Relaxed structures: Ca4Ga2Al

Films of Ca4Ga2Al with (10-11) faces were cut to different thicknesses. Each has the bulk's composition, and bare surfaces. Indices refer to the conventional cell of the ordered crystal (R-3m). The in-plane lattice was held at the bulk's, and all atoms relaxed.

Ca4Ga2Al (R-3m), relaxed in PBEsol (VASP):
{"group": "R-3m", "cell": {"a": 5.101, "c": 25.06}, "sites": [["Al", "3a", 0, 0, 0], ["Ca", "6c", 0, 0, 0.1268], ["Ca", "6c", 0, 0, 0.3783], ["Ga", "6c", 0, 0, 0.2547]]}

The (10-11) surface of Ca4Ga2Al (R-3m), 4.4 Å film, relaxed in r2SCAN (VASP):
7
Lattice="8.9589 -0.0012 0 -1.4861 4.9427 0 0 0 16.2972" pbc="T T F"
Ca 0.808 0.243 6.231
Ca 3.091 3.624 7.25
Al 0 2.695 8.149
Ga 6.113 4.533 8.1
Ga 2.846 0.856 8.197
Ca 5.867 1.764 9.047
Ca 0.677 0.204 10.067

The (10-11) surface of Ca4Ga2Al (R-3m), 4.4 Å film, relaxed in PBEsol (VASP):
7
Lattice="8.8573 -0.0004 0 -1.4688 4.8853 0 0 0 16.2972" pbc="T T F"
Ca 0.837 0.252 6.198
Ca 3.073 3.587 7.231
Al 0 2.663 8.149
Ga 6.077 4.49 8.065
Ga 2.781 0.836 8.232
Ca 5.784 1.739 9.067
Ca 0.631 0.19 10.099

The (10-11) surface of Ca4Ga2Al (R-3m), 8.7 Å film, relaxed in r2SCAN (VASP):
14
Lattice="8.9589 -0.0012 0 -1.4861 4.9427 0 0 0 20.656" pbc="T T F"
Ca 1.443 0.434 6.422
Ga 6.171 4.55 7.324
Ca 3.043 3.61 7.599
Al -0.208 2.632 7.762
Ca 5.96 1.792 8.753
Ga 2.979 0.896 9.075
Ca 0.057 0.017 9.92
Ca 1.428 3.124 10.736
Ga 7.465 2.244 11.581
Ca 4.484 1.348 11.903
Al 1.693 0.509 12.894
Ca 5.915 4.473 13.057
Ga 2.786 3.532 13.332
Ca 0.042 2.707 14.234

The (10-11) surface of Ca4Ga2Al (R-3m), 8.7 Å film, relaxed in PBEsol (VASP):
14
Lattice="8.8573 -0.0004 0 -1.4688 4.8853 0 0 0 20.656" pbc="T T F"
Ca 1.328 0.399 6.459
Ga 6.029 4.476 7.338
Ca 2.979 3.559 7.552
Al -0.17 2.612 7.952
Ca 5.854 1.76 8.746
Ga 2.852 0.857 9.067
Ca 7.367 4.878 9.923
Ca 1.49 3.111 10.734
Ga 7.474 2.247 11.589
Ca 4.472 1.345 11.91
Al 1.639 0.493 12.704
Ca 5.878 4.431 13.104
Ga 2.828 3.514 13.318
Ca 0.14 2.706 14.197

The (10-11) surface of Ca4Ga2Al (R-3m), 13.1 Å film, relaxed in r2SCAN (VASP):
21
Lattice="8.9589 -0.0012 0 -1.4861 4.9427 0 0 0 25.0148" pbc="T T F"
Ca 1.306 0.393 6.435
Ga 6.032 4.508 7.251
Ca 2.945 3.58 7.574
Al -0.23 2.626 7.942
Ca 5.862 1.762 8.643
Ga 2.888 0.868 9.122
Ca 7.41 4.923 9.831
Ca 1.518 3.151 10.797
Ga 7.551 2.27 11.417
Ca 4.49 1.35 11.893
Al 1.485 0.447 12.507
Ca 5.953 4.485 13.122
Ga 2.892 3.564 13.597
Ca -0.034 2.685 14.218
Ca 3.034 0.912 15.183
Ga 0.083 0.025 15.893
Ca 4.581 4.072 16.372
Al 1.715 3.21 17.073
Ca 7.498 2.254 17.441
Ga 4.412 1.326 17.764
Ca 1.665 0.501 18.58

The (10-11) surface of Ca4Ga2Al (R-3m), 13.1 Å film, relaxed in PBEsol (VASP):
21
Lattice="8.8573 -0.0004 0 -1.4688 4.8853 0 0 0 25.0148" pbc="T T F"
Ca 1.279 0.385 6.498
Ga 5.96 4.455 7.291
Ca 2.916 3.54 7.592
Al -0.189 2.606 8.086
Ca 5.786 1.74 8.662
Ga 2.8 0.842 9.146
Ca 7.273 4.85 9.882
Ca 1.531 3.124 10.83
Ga 7.49 2.252 11.423
Ca 4.455 1.339 11.884
Al 1.469 0.442 12.507
Ca 5.871 4.428 13.13
Ga 2.836 3.516 13.592
Ca -0.062 2.645 14.185
Ca 3.052 0.918 15.133
Ga 0.137 0.041 15.868
Ca 4.539 4.028 16.352
Al 1.658 3.162 16.929
Ca 7.41 2.228 17.423
Ga 4.366 1.313 17.723
Ca 1.658 0.499 18.517
